Relaxed structures: Mg5Sc3

In Mg5Sc3, one Sc atom in 12 (14-fold site) was replaced by Mn, Nb or Ta. All runs used one cell of 32 atoms, in which the atoms and the lattice relaxed.

Mg5Sc3 (Cmmm), relaxed in HSE03:
{"group": "Cmmm", "cell": {"a": 7.36, "b": 10.068, "c": 4.997}, "sites": [["Mg", "2b", 0, 0.5, 0], ["Mg", "4e", 0.25, 0.25, 0], ["Mg", "4h", 0.249, 0.5, 0.5], ["Sc", "2a", 0, 0, 0], ["Sc", "4j", 0, 0.2524, 0.5]]}

Mn substituting for Sc (14-fold site) in Mg5Sc3 (Cmmm), 1 in 12, spin-polarized, relaxed in r2SCAN:
{"group": "Fmm2", "cell": {"a": 10.004, "b": 14.406, "c": 20.19}, "sites": [["Mg", "8b", 0.25, 0.25, 0.2474], ["Mg", "8c", 0, 0.1209, 0.007], ["Mg", "8c", 0, 0.1232, 0.2483], ["Mg", "8c", 0, 0.1232, 0.752], ["Mg", "8c", 0, 0.1253, 0.4997], ["Mg", "8d", 0.2471, 0, 0.497], ["Mg", "16e", 0.2406, 0.1204, 0.1234], ["Mg", "16e", 0.2494, 0.1257, 0.3736], ["Mn", "4a", 0, 0, 0.1304], ["Sc", "4a", 0, 0, 0.3769], ["Sc", "4a", 0, 0, 0.6238], ["Sc", "4a", 0, 0, 0.8779], ["Sc", "8b", 0.25, 0.25, 0.4986], ["Sc", "8c", 0, 0.2432, 0.6277], ["Sc", "8c", 0, 0.2488, 0.8741], ["Sc", "8d", 0.2482, 0, 0.7498]]}

Mn substituting for Sc (14-fold site) in Mg5Sc3 (Cmmm), 1 in 12, spin-polarized, relaxed in PBEsol:
{"group": "Fmm2", "cell": {"a": 9.862, "b": 14.404, "c": 19.932}, "sites": [["Mg", "8b", 0.25, 0.25, 0.2472], ["Mg", "8c", 0, 0.1201, 0.0087], ["Mg", "8c", 0, 0.1218, 0.7522], ["Mg", "8c", 0, 0.1237, 0.2471], ["Mg", "8c", 0, 0.1249, 0.499], ["Mg", "8d", 0.2471, 0, 0.4969], ["Mg", "16e", 0.2376, 0.1195, 0.1235], ["Mg", "16e", 0.2491, 0.1258, 0.3734], ["Mn", "4a", 0, 0, 0.1321], ["Sc", "4a", 0, 0, 0.3762], ["Sc", "4a", 0, 0, 0.623], ["Sc", "4a", 0, 0, 0.8791], ["Sc", "8b", 0.25, 0.25, 0.4987], ["Sc", "8c", 0, 0.2408, 0.6278], ["Sc", "8c", 0, 0.2484, 0.8737], ["Sc", "8d", 0.2494, 0, 0.2495]]}

Mn substituting for Sc (14-fold site) in Mg5Sc3 (Cmmm), 1 in 12, spin-polarized, relaxed in HSE03 (doubtful):
{"group": "Fmm2", "cell": {"a": 10.022, "b": 14.474, "c": 20.253}, "sites": [["Mg", "8b", 0.25, 0.25, 0.2469], ["Mg", "8c", 0, 0.1204, 0.006], ["Mg", "8c", 0, 0.1239, 0.4996], ["Mg", "8c", 0, 0.1247, 0.7518], ["Mg", "8c", 0, 0.1254, 0.2497], ["Mg", "8d", 0.247, 0, 0.4961], ["Mg", "16e", 0.2429, 0.1205, 0.1234], ["Mg", "16e", 0.2491, 0.1262, 0.3736], ["Mn", "4a", 0, 0, 0.1325], ["Sc", "4a", 0, 0, 0.3761], ["Sc", "4a", 0, 0, 0.6247], ["Sc", "4a", 0, 0, 0.8766], ["Sc", "8b", 0.25, 0.25, 0.4986], ["Sc", "8c", 0, 0.2439, 0.6266], ["Sc", "8c", 0, 0.2485, 0.8753], ["Sc", "8d", 0.2476, 0, 0.7504]]}

Mn substituting for Sc (14-fold site) in Mg5Sc3 (Cmmm), 1 in 12, spin-polarized, relaxed in HSE06:
{"group": "Fmm2", "cell": {"a": 10.046, "b": 14.373, "c": 20.299}, "sites": [["Mg", "8b", 0.25, 0.25, 0.247], ["Mg", "8c", 0, 0.1208, 0.0058], ["Mg", "8c", 0, 0.1243, 0.4997], ["Mg", "8c", 0, 0.1248, 0.2495], ["Mg", "8c", 0, 0.1249, 0.7519], ["Mg", "8d", 0.2471, 0, 0.4962], ["Mg", "16e", 0.2429, 0.1207, 0.1235], ["Mg", "16e", 0.2494, 0.1261, 0.3736], ["Mn", "4a", 0, 0, 0.1319], ["Sc", "4a", 0, 0, 0.3761], ["Sc", "4a", 0, 0, 0.6253], ["Sc", "4a", 0, 0, 0.8765], ["Sc", "8b", 0.25, 0.25, 0.4983], ["Sc", "8c", 0, 0.2438, 0.6268], ["Sc", "8c", 0, 0.2488, 0.8753], ["Sc", "8d", 0.2467, 0, 0.7504]]}

Nb substituting for Sc (14-fold site) in Mg5Sc3 (Cmmm), 1 in 12, relaxed in r2SCAN:
{"group": "Fmm2", "cell": {"a": 9.924, "b": 14.603, "c": 19.958}, "sites": [["Mg", "8b", 0.25, 0.25, 0.2501], ["Mg", "8c", 0, 0.1208, 0.7509], ["Mg", "8c", 0, 0.1234, 0.005], ["Mg", "8c", 0, 0.1243, 0.2478], ["Mg", "8c", 0, 0.1259, 0.5], ["Mg", "8d", 0.248, 0, 0.0017], ["Mg", "16e", 0.2432, 0.124, 0.1242], ["Mg", "16e", 0.2496, 0.123, 0.3738], ["Nb", "4a", 0, 0, 0.1259], ["Sc", "4a", 0, 0, 0.3776], ["Sc", "4a", 0, 0, 0.6223], ["Sc", "4a", 0, 0, 0.8797], ["Sc", "8b", 0.25, 0.25, 0.4983], ["Sc", "8c", 0, 0.2473, 0.6286], ["Sc", "8c", 0, 0.2489, 0.8729], ["Sc", "8d", 0.2417, 0, 0.246]]}

Nb substituting for Sc (14-fold site) in Mg5Sc3 (Cmmm), 1 in 12, relaxed in PBEsol:
{"group": "Fmm2", "cell": {"a": 9.807, "b": 14.606, "c": 19.738}, "sites": [["Mg", "8b", 0.25, 0.25, 0.2501], ["Mg", "8c", 0, 0.1205, 0.7511], ["Mg", "8c", 0, 0.1234, 0.0053], ["Mg", "8c", 0, 0.1253, 0.2478], ["Mg", "8c", 0, 0.1256, 0.4997], ["Mg", "8d", 0.2481, 0, 0.0016], ["Mg", "16e", 0.2427, 0.1241, 0.1242], ["Mg", "16e", 0.2494, 0.123, 0.3738], ["Nb", "4a", 0, 0, 0.1266], ["Sc", "4a", 0, 0, 0.3769], ["Sc", "4a", 0, 0, 0.6223], ["Sc", "4a", 0, 0, 0.88], ["Sc", "8b", 0.25, 0.25, 0.4982], ["Sc", "8c", 0, 0.2461, 0.6283], ["Sc", "8c", 0, 0.2484, 0.8733], ["Sc", "8d", 0.2408, 0, 0.2458]]}

Nb substituting for Sc (14-fold site) in Mg5Sc3 (Cmmm), 1 in 12, relaxed in HSE03:
{"group": "Fmm2", "cell": {"a": 9.906, "b": 14.713, "c": 19.934}, "sites": [["Mg", "8b", 0.25, 0.25, 0.2502], ["Mg", "8c", 0, 0.1211, 0.751], ["Mg", "8c", 0, 0.1222, 0.0058], ["Mg", "8c", 0, 0.1245, 0.4994], ["Mg", "8c", 0, 0.1263, 0.2472], ["Mg", "8d", 0.2479, 0, 0.002], ["Mg", "16e", 0.2418, 0.1239, 0.1243], ["Mg", "16e", 0.2494, 0.1228, 0.3738], ["Nb", "4a", 0, 0, 0.128], ["Sc", "4a", 0, 0, 0.3757], ["Sc", "4a", 0, 0, 0.6228], ["Sc", "4a", 0, 0, 0.8793], ["Sc", "8b", 0.25, 0.25, 0.4983], ["Sc", "8c", 0, 0.2453, 0.6275], ["Sc", "8c", 0, 0.2485, 0.8739], ["Sc", "8d", 0.2396, 0, 0.2456]]}

Nb substituting for Sc (14-fold site) in Mg5Sc3 (Cmmm), 1 in 12, relaxed in HSE06:
{"group": "Fmm2", "cell": {"a": 9.901, "b": 14.698, "c": 19.922}, "sites": [["Mg", "8b", 0.25, 0.25, 0.2503], ["Mg", "8c", 0, 0.121, 0.751], ["Mg", "8c", 0, 0.1223, 0.0058], ["Mg", "8c", 0, 0.1244, 0.4994], ["Mg", "8c", 0, 0.1264, 0.2471], ["Mg", "8d", 0.2478, 0, 0.0021], ["Mg", "16e", 0.2417, 0.124, 0.1244], ["Mg", "16e", 0.2495, 0.1226, 0.3737], ["Nb", "4a", 0, 0, 0.1279], ["Sc", "4a", 0, 0, 0.3756], ["Sc", "4a", 0, 0, 0.6227], ["Sc", "4a", 0, 0, 0.8795], ["Sc", "8b", 0.25, 0.25, 0.4983], ["Sc", "8c", 0, 0.245, 0.6276], ["Sc", "8c", 0, 0.2486, 0.8738], ["Sc", "8d", 0.2393, 0, 0.2455]]}

Ta substituting for Sc (14-fold site) in Mg5Sc3 (Cmmm), 1 in 12, relaxed in r2SCAN:
{"group": "Fmm2", "cell": {"a": 9.933, "b": 14.547, "c": 19.977}, "sites": [["Mg", "8b", 0.25, 0.25, 0.2499], ["Mg", "8c", 0, 0.1203, 0.7507], ["Mg", "8c", 0, 0.1228, 0.0056], ["Mg", "8c", 0, 0.1245, 0.2486], ["Mg", "8c", 0, 0.1264, 0.5005], ["Mg", "8d", 0.2479, 0, 0.0016], ["Mg", "16e", 0.2438, 0.1239, 0.1238], ["Mg", "16e", 0.2494, 0.1228, 0.3734], ["Sc", "4a", 0, 0, 0.3783], ["Sc", "4a", 0, 0, 0.622], ["Sc", "4a", 0, 0, 0.8798], ["Sc", "8b", 0.25, 0.25, 0.4978], ["Sc", "8c", 0, 0.2486, 0.8731], ["Sc", "8c", 0, 0.249, 0.629], ["Sc", "8d", 0.2396, 0, 0.2451], ["Ta", "4a", 0, 0, 0.1272]]}

Ta substituting for Sc (14-fold site) in Mg5Sc3 (Cmmm), 1 in 12, relaxed in PBEsol:
{"group": "Fmm2", "cell": {"a": 9.821, "b": 14.539, "c": 19.768}, "sites": [["Mg", "8b", 0.25, 0.25, 0.2498], ["Mg", "8c", 0, 0.12, 0.7509], ["Mg", "8c", 0, 0.1228, 0.0058], ["Mg", "8c", 0, 0.1255, 0.2488], ["Mg", "8c", 0, 0.1262, 0.5002], ["Mg", "8d", 0.2481, 0, 0.0014], ["Mg", "16e", 0.2436, 0.1241, 0.1237], ["Mg", "16e", 0.2492, 0.1228, 0.3734], ["Sc", "4a", 0, 0, 0.3778], ["Sc", "4a", 0, 0, 0.6221], ["Sc", "4a", 0, 0, 0.8801], ["Sc", "8b", 0.25, 0.25, 0.4977], ["Sc", "8c", 0, 0.2479, 0.6288], ["Sc", "8c", 0, 0.2481, 0.8735], ["Sc", "8d", 0.2385, 0, 0.2448], ["Ta", "4a", 0, 0, 0.128]]}

Ta substituting for Sc (14-fold site) in Mg5Sc3 (Cmmm), 1 in 12, relaxed in HSE03:
{"group": "Fmm2", "cell": {"a": 9.923, "b": 14.64, "c": 19.967}, "sites": [["Mg", "8b", 0.25, 0.25, 0.25], ["Mg", "8c", 0, 0.1207, 0.7507], ["Mg", "8c", 0, 0.1218, 0.006], ["Mg", "8c", 0, 0.1251, 0.4999], ["Mg", "8c", 0, 0.1261, 0.2481], ["Mg", "8d", 0.2479, 0, 0.0019], ["Mg", "16e", 0.2428, 0.1238, 0.124], ["Mg", "16e", 0.2493, 0.1227, 0.3735], ["Sc", "4a", 0, 0, 0.3767], ["Sc", "4a", 0, 0, 0.6227], ["Sc", "4a", 0, 0, 0.8791], ["Sc", "8b", 0.25, 0.25, 0.498], ["Sc", "8c", 0, 0.2473, 0.6279], ["Sc", "8c", 0, 0.2483, 0.8739], ["Sc", "8d", 0.2382, 0, 0.245], ["Ta", "4a", 0, 0, 0.1286]]}

Ta substituting for Sc (14-fold site) in Mg5Sc3 (Cmmm), 1 in 12, relaxed in HSE06:
{"group": "Fmm2", "cell": {"a": 9.92, "b": 14.617, "c": 19.96}, "sites": [["Mg", "8b", 0.25, 0.25, 0.2501], ["Mg", "8c", 0, 0.1206, 0.7507], ["Mg", "8c", 0, 0.1219, 0.006], ["Mg", "8c", 0, 0.125, 0.5], ["Mg", "8c", 0, 0.126, 0.248], ["Mg", "8d", 0.2478, 0, 0.002], ["Mg", "16e", 0.2427, 0.1239, 0.1241], ["Mg", "16e", 0.2495, 0.1225, 0.3735], ["Sc", "4a", 0, 0, 0.3767], ["Sc", "4a", 0, 0, 0.6226], ["Sc", "4a", 0, 0, 0.8793], ["Sc", "8b", 0.25, 0.25, 0.498], ["Sc", "8c", 0, 0.2471, 0.628], ["Sc", "8c", 0, 0.2484, 0.8737], ["Sc", "8d", 0.2381, 0, 0.2449], ["Ta", "4a", 0, 0, 0.1285]]}
